Computed properties of Ba2AlNbSe6 (P4/mmm)

This crystal was derived from Ba2AlVO6 (P4/mmm; itself made from BaSnO3 by substitution) by replacing O by Se, then replacing V by Nb.

Structure relaxed by PBE in the program GPAW. Relaxed separately: the machine-learned potential PET-OMat-S.

Computing times, on virtual CPUs of a shared server
Method | k-points | One run
PBE (GPAW) | 6×6×3 | 2.1 min on 2 CPUs
PET-OMat-S | n/a | 1 s on 1 CPU
One run is the wall time to compute the 10-atom cell from scratch, at fixed geometry with those k-points, plus any analysis of its bands, orbitals and charges, which differs between methods.

A machine-learned potential finds that this structure, once disturbed, distorts and gains at least 97 meV per atom. The density of states is a broadened average over interpolated bands, and can be 20% or more from the value at the Fermi level itself.

The crystal is tetragonal (P4/mmm). Its primitive cell in extended XYZ format, in Å:
10
Lattice="5.1169 0 0 0 5.1169 0 0 0 10.2415" pbc="T T T"
Se 2.558 0 0
Se 0 2.558 0
Se 0 0 2.568
Se 2.558 0 5.121
Se 0 2.558 5.121
Se 0 0 7.674
Al 0 0 0
Nb 0 0 5.121
Ba 2.558 2.558 2.36
Ba 2.558 2.558 7.882

Method | Formation energy (eV/atom) | Volume per atom (Å³) | Bulk modulus (GPa) | Density of states at E_F (states/eV per atom)
PBE | −1.159 | 26.81 | n/a | 0.31
PET-OMat-S | −1.147 | 26.95 | 55 | n/a

It has no band gap in PBE, and the states at the Fermi level are mainly Se p and Nb d.

At 0 K, PET-OMat-S finds it unstable, with imaginary vibration at the zone centre (down to 86i cm⁻¹).